Relaxed structures: Ti2RhS4

Films of Ti2RhS4 were cut with (001) or (110) faces. Each has the bulk's composition, and bare surfaces. Indices refer to the conventional cell of the ordered crystal (C2/m). The in-plane lattice was held at the bulk's, and all atoms relaxed.

Ti2RhS4 (C2/m), relaxed in PBEsol (VASP):
{"group": "C2/m", "cell": {"a": 12.652, "b": 3.377, "c": 5.772, "beta": 116.05}, "sites": [["Rh", "2a", 0, 0, 0], ["S", "4i", 0.1173, 0, 0.4545], ["S", "4i", 0.1257, 0.5, 0.9633], ["Ti", "4i", 0.2437, 0.5, 0.7331]]}

The (001) surface of Ti2RhS4 (C2/m), 10.4 Å film, relaxed in r2SCAN (VASP):
14
Lattice="3.4272 0 0 -1.7136 6.397 0 0 0 22.9024" pbc="T T F"
S 1.714 3.148 6.496
Ti 1.714 1.41 7.85
S 0 5.567 8.453
Rh 1.714 3.907 8.823
S 0 2.236 9.204
Ti 0 0.029 10.21
S 1.714 4.253 11.211
S 1.714 0.859 11.692
Ti 0 5.083 12.693
S 0 2.877 13.698
Rh 1.714 1.206 14.08
S 1.714 5.942 14.449
Ti 1.714 3.703 15.053
S 1.714 1.965 16.406

The (001) surface of Ti2RhS4 (C2/m), 10.4 Å film, relaxed in PBEsol (VASP):
14
Lattice="3.3765 0 0 -1.6883 6.3261 0 0 0 22.9024" pbc="T T F"
S 1.688 3.11 6.567
Ti 1.688 1.339 7.896
S 0 5.444 8.479
Rh 1.688 3.829 8.866
S 0 2.189 9.254
Ti 0 0.003 10.24
S 1.688 4.165 11.223
S 1.688 0.891 11.679
Ti 0 5.052 12.663
S 0 2.866 13.649
Rh 1.688 1.227 14.036
S 1.688 5.937 14.423
Ti 1.688 3.717 15.006
S 1.688 1.946 16.336

The (110) surface of Ti2RhS4 (C2/m), 9.7 Å film, relaxed in r2SCAN (VASP):
21
Lattice="5.8952 -0.0093 0 -2.8427 5.9815 0 0 0 21.8957" pbc="T T F"
S -1.984 5.188 6.392
S 1.68 2.58 6.901
Ti -0.071 4.06 7.155
Rh 0.063 1.057 7.728
S 1.028 5.802 8.115
Ti 2.886 4.235 8.388
S -1.018 2.853 8.846
S 0.91 0.081 9.748
Ti 0.092 4.833 10.211
S 1.954 3.256 10.446
Rh -0.003 1.938 10.948
S 3.935 0.611 11.45
Ti 2.955 5.016 11.685
S -0.916 3.796 12.148
S 1.012 1.024 13.049
Ti 0.161 5.615 13.508
S 2.018 4.047 13.781
Rh -0.069 2.82 14.168
Ti 3.118 5.789 14.741
S 4.209 1.287 14.995
S -0.865 4.67 15.503

The (110) surface of Ti2RhS4 (C2/m), 9.7 Å film, relaxed in PBEsol (VASP):
21
Lattice="5.772 -0.0022 0 -2.7762 5.9298 0 0 0 21.8957" pbc="T T F"
S -1.928 5.138 6.454
S 1.709 2.521 6.969
Ti -0.038 4.001 7.219
Rh 0.076 1.04 7.77
S 1.017 5.77 8.149
Ti 2.85 4.201 8.479
S -0.988 2.795 8.899
S 0.91 0.098 9.75
Ti 0.106 4.77 10.209
S 1.951 3.195 10.484
Rh -0.001 1.923 10.948
S 3.819 0.648 11.411
Ti 2.888 5.004 11.686
S -0.912 3.747 12.146
S 0.987 1.051 12.997
Ti 0.144 5.572 13.417
S 1.977 4.003 13.747
Rh -0.078 2.805 14.126
Ti 3.032 5.773 14.676
S 4.062 1.322 14.927
S -0.849 4.638 15.442
